Relaxed structures: MnAlGe

The amount of Co in MnAlGe was varied, by putting it in place of one Mn atom in cells of 24 and 12 atoms. In each cell the atoms and the lattice relaxed.

Co substituting for Mn in MnAlGe (P4/nmm), 12.5% Co, spin-polarized, relaxed in PBEsol (VASP):
{"group": "I-4m2", "cell": {"a": 7.716, "c": 11.537}, "sites": [["Al", "8i", 0, 0.2459, 0.1421], ["Al", "8i", 0, 0.2507, 0.6489], ["Co", "2a", 0, 0, 0], ["Ge", "8i", 0, 0.25, 0.8675], ["Ge", "8i", 0, 0.2506, 0.3607], ["Mn", "2b", 0, 0, 0.5], ["Mn", "4f", 0, 0.5, 0.0015], ["Mn", "8g", 0.2458, 0.2458, 0.5]]}

Co substituting for Mn in MnAlGe (P4/nmm), 25% Co, spin-polarized, relaxed in PBEsol (VASP):
{"group": "I-42m", "cell": {"a": 5.472, "c": 11.416}, "sites": [["Al", "8i", 0.246, 0.246, 0.1439], ["Co", "2a", 0, 0, 0], ["Ge", "8i", 0.25, 0.25, 0.8652], ["Mn", "2b", 0, 0, 0.5], ["Mn", "4c", 0, 0.5, 0]]}
